Tetragonal Mg2NbCu3 from first principles

This crystal was built from Mg2NbPd3 (P4/mmm) by replacing Pd by Cu.

How was it computed?
Our DFT code relaxed the cell in r2SCAN, with our DFT code's soft PAW datasets, plane waves to 500 eV, Gaussian smearing of 0.1 eV. A copy was also relaxed with the hybrid HSE06 (our DFT code).

Computing times, on virtual CPUs of a shared AMD EPYC server
Method | k-points | One run
r2SCAN (our DFT code) | 13×13×4 | 53 s on 1 CPU
r2SCAN+SOC (our DFT code) | 13×13×4 | 78 s on 1 CPU
HSE06 (our DFT code) | 11×11×3 | 31 s on 4 CPUs
One run is the wall time to compute the 6-atom cell from scratch, at fixed geometry with those k-points, plus any analysis of its bands, orbitals and charges, which differs between methods.

The plasma energy is the unscreened one, from the bands' slopes on the Fermi surface, which was sampled on a fine grid of its own, and not on the k-mesh. It is not the plasmon's energy, which is shifted by transitions between bands. Among metals that have been measured, Drude fits to optical data mostly come within 10% of such values for simple and noble metals. They are up to about 40% lower for transition metals and their compounds, and lower still for strongly correlated ones. The mean over directions is a root mean square, and can be far from the value in any one direction: here the values in the basal plane and along c differ by a factor of up to 1.9. The product ρλ of resistivity and mean free path follows from the Fermi surface alone, which was sampled on a fine grid of its own, and not on the k-mesh. It assumes one mean free path λ for all electrons, and gives neither ρ nor λ by itself. The smaller it is, the less resistivity a thin film's or wire's surfaces add. As a guide to real films it is rough: among metals that have been measured, fits to resistivity against thickness match it for some, and are larger for most, at times tenfold. The mean over directions is a harmonic one, and can be far from the value in any one direction: here the values in the basal plane and along c differ by a factor of up to 3.4. HSE06 tends to make a metal's bands too wide and its moments too large, so a GGA is often nearer to measurement.

Where are the atoms?
data_Mg2NbCu3
_symmetry_space_group_name_H-M 'P4/mmm'
_symmetry_Int_Tables_number 123
_cell_length_a 2.915
_cell_length_b 2.915
_cell_length_c 10.575
_cell_angle_alpha 90
_cell_angle_beta 90
_cell_angle_gamma 90
loop_
_atom_site_label
_atom_site_fract_x
_atom_site_fract_y
_atom_site_fract_z
Mg1 0 0 0.3338
Nb1 0 0 0
Cu1 0.5 0.5 0.5
Cu2 0.5 0.5 0.1694

What is known of its stability?
At 0 K, PBEsol in our DFT code finds an imaginary vibration in a supercell of 300 atoms, which may only come from too few k-points, though PBEsol in the program VASP finds no imaginary vibration at the zone centre.

What does the calculation predict?
Property | r2SCAN | HSE06
Formation energy (eV/atom) | 0.007 | 0.005
Volume per atom (Å³) | 14.97 | 15.34
Drude plasma energy (mean over directions), in eV | 5.87 | n/a
Resistivity times mean free path, ρλ (mean over directions), in 10⁻¹⁶ Ω m² | 10.6 | n/a

It has no band gap in r2SCAN. It has none in HSE06 either.